Relaxed structures: Si5C2Ge3

One point defect at a time was put into Si5C2Ge3: Si vacancy (site 1 of 3); Si vacancy (site 2 of 3); Ge-on-Si antisite (site 2 of 3). The perfect cell has 30 atoms. Its lattice was held, and the atoms relaxed.

Si5C2Ge3 (C2), relaxed in PBE (GPAW):
{"group": "C2", "cell": {"a": 11.389, "b": 5.157, "c": 8.055, "beta": 134.19}, "sites": [["C", "4c", 0.1995, 0.1099, 0.0935], ["Ge", "2a", 0, 0.9179, 0], ["Ge", "4c", 0.1292, 0.3555, 0.8366], ["Si", "2b", 0, 0.0843, 0.5], ["Si", "4c", 0.1003, 0.6015, 0.2953], ["Si", "4c", 0.2153, 0.807, 0.6403]]}

A neutral Si vacancy (site 1 of 3) in Si5C2Ge3 (C2), 30-atom cell, spin-polarized, relaxed in PBE (GPAW) (doubtful: the result may have an error that comes from the set-up or the analysis):
29
Lattice="-5.6548 0 -5.7366 5.7338 0 -5.8155 -5.6943 -7.7348 0.0395" pbc="T T T"
Ge -3.225 -4.39 -10.649
Si -5.06 -5.68 -9.799
Si -1.155 -1.609 -9.44
Si -2.798 -3.056 -8.638
Si -4.249 -6.769 -7.873
Si -4.433 -1.602 -7.771
Si -0.672 -5.933 -7.578
Si -0.391 -0.517 -7.51
Si -6.182 -3.1 -7.402
Ge 3.326 -1.786 -6.789
Ge -8.017 -6.989 -6.682
Ge -2.367 -4.458 -6.677
C 1.702 -3.145 -6.387
C -3.932 -5.75 -6.284
C -3.882 -0.575 -6.253
Ge 0.02 -2.132 -5.751
Ge 0.004 -7.322 -5.729
Ge -5.662 -4.753 -5.725
C -7.458 -5.576 -5.418
C -1.687 -3.158 -5.217
C 3.892 -0.6 -5.204
Ge -3.409 -7.007 -4.745
Ge -3.149 -1.749 -4.728
Si -5.096 -3.063 -4.032
Si 0.276 -0.527 -3.898
Si -1.169 -4.177 -3.667
Si -2.866 -5.591 -2.875
Si -2.209 -0.146 -2.925
Si -4.608 -4.255 -2.077

A neutral Si vacancy (site 2 of 3) in Si5C2Ge3 (C2), 30-atom cell, relaxed in PBE (GPAW):
29
Lattice="-5.6548 0 -5.7366 5.7338 0 -5.8155 -5.6943 -7.7348 0.0395" pbc="T T T"
Ge -3.221 -4.419 -10.599
Si -4.964 -5.812 -9.71
Si -1.135 -1.577 -9.476
Si -2.788 -3.026 -8.644
Si -4.441 -1.577 -7.813
Si -4.193 -6.97 -7.696
Si -0.612 -5.812 -7.578
Si -0.447 -0.541 -7.48
Ge 3.104 -1.617 -6.812
Ge -8.028 -6.948 -6.73
Ge -2.355 -4.419 -6.69
C -3.91 -5.722 -6.267
C 1.717 -3.191 -6.35
C -3.868 -0.542 -6.313
Ge 0.04 -7.303 -5.776
Ge 0.04 -2.197 -5.776
Ge -5.655 -4.672 -5.737
C -7.4 -5.722 -5.206
C -1.638 -3.191 -5.203
C 3.947 -0.542 -5.239
Ge -3.282 -6.948 -4.744
Ge -3.025 -1.617 -4.74
Si 0.526 -0.541 -4.072
Si -5.014 -2.96 -4.028
Si -7.117 -6.97 -3.777
Si -1.094 -4.192 -3.646
Si -2.827 -5.537 -2.868
Si -4.561 -4.192 -2.091
Si -0.641 -2.96 -1.708

A neutral Ge-on-Si antisite (site 2 of 3) in Si5C2Ge3 (C2), 30-atom cell, relaxed in PBE (GPAW):
30
Lattice="-5.6548 0 -5.7366 5.7338 0 -5.8155 -5.6943 -7.7348 0.0395" pbc="T T T"
Ge -3.221 -4.415 -10.578
Si -5.094 -5.679 -9.809
Si -1.125 -1.578 -9.458
Si -2.788 -3.01 -8.644
Si -4.473 -6.72 -7.808
Si -4.451 -1.578 -7.831
Si -0.482 -5.679 -7.48
Si -0.492 -0.522 -7.468
Si -6.18 -3.102 -7.442
Ge -8.054 -6.99 -6.662
Ge -2.355 -4.415 -6.711
Ge 3.345 -1.853 -6.714
C -3.912 -5.717 -6.282
C 1.782 -3.151 -6.318
C -3.917 -0.567 -6.296
Ge 0.04 -7.313 -5.776
Ge 0.04 -2.158 -5.776
Ge -5.655 -4.725 -5.737
C 3.996 -0.567 -5.256
C -7.398 -5.717 -5.191
C -1.703 -3.151 -5.234
Ge -3.255 -6.99 -4.811
Ge -3.266 -1.853 -4.838
Si 0.571 -0.522 -4.084
Si -5.13 -3.102 -4.031
Si -6.836 -6.72 -3.665
Si -1.174 -4.161 -3.694
Si -2.827 -5.594 -2.868
Ge -2.827 -0.444 -2.868
Si -4.481 -4.161 -2.042
